Relaxed structures: Ru3NiAl4

In Ru3NiAl4, one Ni atom in 4 was replaced by Mn, Fe or Pt. All runs used one cell of 32 atoms, in which the atoms and the lattice relaxed.

Ru3NiAl4 (I4/mmm), relaxed in PBEsol:
{"group": "I4/mmm", "cell": {"a": 4.163, "c": 11.841}, "sites": [["Al", "8g", 0, 0.5, 0.1253], ["Ni", "2a", 0, 0, 0], ["Ru", "2b", 0, 0, 0.5], ["Ru", "4e", 0, 0, 0.2496]]}

Mn substituting for Ni in Ru3NiAl4 (I4/mmm), 1 in 4, spin-polarized, relaxed in PBEsol:
{"group": "I4/mmm", "cell": {"a": 5.913, "c": 23.632}, "sites": [["Al", "16m", 0.2451, 0.2451, 0.4366], ["Al", "16m", 0.248, 0.248, 0.1874], ["Mn", "2a", 0, 0, 0], ["Ni", "2b", 0, 0, 0.5], ["Ni", "4d", 0, 0.5, 0.25], ["Ru", "4c", 0, 0.5, 0], ["Ru", "4e", 0, 0, 0.1222], ["Ru", "4e", 0, 0, 0.2501], ["Ru", "4e", 0, 0, 0.3739], ["Ru", "8g", 0, 0.5, 0.1258]]}

Mn substituting for Ni in Ru3NiAl4 (I4/mmm), 1 in 4, spin-polarized, relaxed in r2SCAN:
{"group": "I4/mmm", "cell": {"a": 5.933, "c": 23.684}, "sites": [["Al", "16m", 0.2434, 0.2434, 0.4355], ["Al", "16m", 0.2475, 0.2475, 0.1873], ["Mn", "2a", 0, 0, 0], ["Ni", "2b", 0, 0, 0.5], ["Ni", "4d", 0, 0.5, 0.25], ["Ru", "4c", 0, 0.5, 0], ["Ru", "4e", 0, 0, 0.122], ["Ru", "4e", 0, 0, 0.2502], ["Ru", "4e", 0, 0, 0.3735], ["Ru", "8g", 0, 0.5, 0.1263]]}

Fe substituting for Ni in Ru3NiAl4 (I4/mmm), 1 in 4, spin-polarized, relaxed in PBEsol:
{"group": "I4/mmm", "cell": {"a": 5.892, "c": 23.667}, "sites": [["Al", "16m", 0.2495, 0.2495, 0.0623], ["Al", "16m", 0.2498, 0.2498, 0.3127], ["Fe", "2a", 0, 0, 0], ["Ni", "2b", 0, 0, 0.5], ["Ni", "4d", 0, 0.5, 0.25], ["Ru", "4c", 0, 0.5, 0], ["Ru", "4e", 0, 0, 0.1245], ["Ru", "4e", 0, 0, 0.2499], ["Ru", "4e", 0, 0, 0.3756], ["Ru", "8g", 0, 0.5, 0.1252]]}

Fe substituting for Ni in Ru3NiAl4 (I4/mmm), 1 in 4, spin-polarized, relaxed in r2SCAN (doubtful):
{"group": "I4/mmm", "cell": {"a": 5.935, "c": 23.586}, "sites": [["Al", "16m", 0.2436, 0.2436, 0.4361], ["Al", "16m", 0.2479, 0.2479, 0.1871], ["Fe", "2a", 0, 0, 0], ["Ni", "2b", 0, 0, 0.5], ["Ni", "4d", 0, 0.5, 0.25], ["Ru", "4c", 0, 0.5, 0], ["Ru", "4e", 0, 0, 0.1211], ["Ru", "4e", 0, 0, 0.2498], ["Ru", "4e", 0, 0, 0.3738], ["Ru", "8g", 0, 0.5, 0.126]]}

Pt substituting for Ni in Ru3NiAl4 (I4/mmm), 1 in 4, relaxed in PBEsol:
{"group": "I4/mmm", "cell": {"a": 5.906, "c": 23.759}, "sites": [["Al", "16m", 0.2462, 0.2462, 0.4361], ["Al", "16m", 0.2492, 0.2492, 0.1877], ["Ni", "2b", 0, 0, 0.5], ["Ni", "4d", 0, 0.5, 0.25], ["Pt", "2a", 0, 0, 0], ["Ru", "4c", 0, 0.5, 0], ["Ru", "4e", 0, 0, 0.1254], ["Ru", "4e", 0, 0, 0.2502], ["Ru", "4e", 0, 0, 0.374], ["Ru", "8g", 0, 0.5, 0.1259]]}

Pt substituting for Ni in Ru3NiAl4 (I4/mmm), 1 in 4, relaxed in r2SCAN:
{"group": "I4/mmm", "cell": {"a": 5.919, "c": 23.785}, "sites": [["Al", "16m", 0.2465, 0.2465, 0.4359], ["Al", "16m", 0.2493, 0.2493, 0.1875], ["Ni", "2b", 0, 0, 0.5], ["Ni", "4d", 0, 0.5, 0.25], ["Pt", "2a", 0, 0, 0], ["Ru", "4c", 0, 0.5, 0], ["Ru", "4e", 0, 0, 0.1254], ["Ru", "4e", 0, 0, 0.2502], ["Ru", "4e", 0, 0, 0.3743], ["Ru", "8g", 0, 0.5, 0.1261]]}
